Computed properties of ZrRuSi2 (R-3m)

ZrRuSi2 was modelled from ZrCoSi2 (R-3m) by replacing Co by Ru.

The geometry is from r2SCAN (our DFT code, 500 eV cutoff) under symmetry constraints. Values from the hybrid HSE06 (our DFT code) follow a separate relaxation.

Computing times, on virtual CPUs of a shared AMD EPYC server
Method | k-points | One run
r2SCAN (our DFT code) | 12×12×12 | 33 s on 1 CPU
MS2 (VASP) | 12×12×12 | not given
HSE06 (our DFT code) | 10×10×10 | 30 s on 6 CPUs
PBEsol+DMFT (w2dynamics) | 14×14×14 | not given
One run is the wall time to compute the 4-atom cell from scratch, at fixed geometry with those k-points, plus any analysis of its bands, orbitals and charges, which differs between methods. DMFT's k-points and times are for primitive cells, which can have fewer atoms, and one run covers its bands and all the iterations of its loop.

The plasma energy is the unscreened one, from the bands' slopes on the Fermi surface, which was sampled on a fine grid of its own, and not on the k-mesh. It is not the plasmon's energy, which is shifted by transitions between bands. Among metals that have been measured, Drude fits to optical data mostly come within 10% of such values for simple and noble metals. They are up to about 40% lower for transition metals and their compounds, and lower still for strongly correlated ones. The mean over directions is a root mean square. The product ρλ of resistivity and mean free path follows from the Fermi surface alone, which was sampled on a fine grid of its own, and not on the k-mesh. It assumes one mean free path λ for all electrons, and gives neither ρ nor λ by itself. The smaller it is, the less resistivity a thin film's or wire's surfaces add. As a guide to real films it is rough: among metals that have been measured, fits to resistivity against thickness match it for some, and are larger for most, at times tenfold. The mean over directions is a harmonic one. HSE06 tends to make a metal's bands too wide and its moments too large, so a GGA is often nearer to measurement.

data_ZrRuSi2
_symmetry_space_group_name_H-M 'R-3m'
_symmetry_Int_Tables_number 166
_cell_length_a 4
_cell_length_b 4
_cell_length_c 13.604
_cell_angle_alpha 90
_cell_angle_beta 90
_cell_angle_gamma 120
loop_
_atom_site_label
_atom_site_fract_x
_atom_site_fract_y
_atom_site_fract_z
Si1 0 0 0.216
Ru1 0 0 0.5
Zr1 0 0 0

Method | Formation energy (eV/atom) | Volume per atom (Å³) | Drude plasma energy (mean over directions), in eV | Resistivity times mean free path, ρλ (mean over directions), in 10⁻¹⁶ Ω m²
r2SCAN | −0.724 | 15.71 | 4.29 | 15.4
HSE06 | −0.807 | 15.53 | n/a | n/a

It has no band gap in r2SCAN, and the states at the Fermi level are mainly Zr d and Ru d. It has none in HSE06 either. Dynamical mean-field theory (PBEsol+DMFT in w2dynamics; U = 4.7 eV and J = 0.62 eV on Ru d) describes the paramagnet at 600 K. Such results depend on U and J. The paramagnet is a Fermi liquid. It has a mass enhancement of 1.1 and no large unscreened d moment.

At 0 K, r2SCAN finds no imaginary vibration at the zone centre, though PBEsol in our DFT code finds an imaginary vibration in a supercell of 256 atoms, which may only come from too few k-points.